Relaxed structures: GaN

Films of GaN with (110) faces were cut to different thicknesses. Each has the bulk's composition, and bare surfaces. The in-plane lattice was held at the bulk's, and all atoms relaxed.

The (110) surface of GaN (F-43m), 11.1 Å film, relaxed in PBEsol (Quantum ESPRESSO):
14
Lattice="4.4983 0 0 0 3.1808 0 0 0 22.5385" pbc="T T F"
N 3.34 0 6.457
Ga 2.438 1.59 6.698
Ga 4.476 0 8.034
N 1.081 1.59 8.072
N 3.349 0 9.67
Ga 2.222 1.59 9.688
Ga 4.46 0 11.269
N 1.09 1.59 11.269
N 3.349 0 12.868
Ga 2.222 1.59 12.851
Ga 4.476 0 14.504
N 1.081 1.59 14.467
Ga 2.438 1.59 15.84
N 3.34 0 16.082

The (110) surface of GaN (F-43m), 15.9 Å film, relaxed in PBEsol (Quantum ESPRESSO):
20
Lattice="4.4983 0 0 0 3.1808 0 0 0 27.3077" pbc="T T F"
N 3.35 0 6.456
Ga 2.448 1.59 6.697
Ga 4.485 0 8.033
N 1.09 1.59 8.07
N 3.358 0 9.668
Ga 2.231 1.59 9.687
Ga 4.473 0 11.26
N 1.101 1.59 11.267
N 3.352 0 12.858
Ga 2.227 1.59 12.859
Ga 4.476 0 14.448
N 1.103 1.59 14.45
N 3.35 0 16.041
Ga 2.224 1.59 16.048
Ga 4.48 0 17.62
N 1.108 1.59 17.64
N 3.339 0 19.237
Ga 2.236 1.59 19.275
Ga 0.199 0 20.61
N 1.101 1.59 20.852

The (110) surface of GaN (F-43m), 20.7 Å film, relaxed in PBEsol (Quantum ESPRESSO):
26
Lattice="4.4983 0 0 0 3.1808 0 0 0 32.0769" pbc="T T F"
N 3.356 0 6.449
Ga 2.454 1.59 6.691
Ga 4.491 0 8.025
N 1.096 1.59 8.063
N 3.363 0 9.661
Ga 2.236 1.59 9.681
Ga 4.477 0 11.254
N 1.106 1.59 11.261
N 3.357 0 12.852
Ga 2.232 1.59 12.854
Ga 4.48 0 14.445
N 1.107 1.59 14.445
N 3.357 0 16.038
Ga 2.231 1.59 16.038
Ga 4.48 0 17.632
N 1.107 1.59 17.631
N 3.357 0 19.225
Ga 2.232 1.59 19.223
Ga 4.477 0 20.823
N 1.106 1.59 20.816
N 3.363 0 22.415
Ga 2.236 1.59 22.396
N 1.096 1.59 24.013
Ga 4.491 0 24.051
Ga 2.454 1.59 25.386
N 3.356 0 25.628
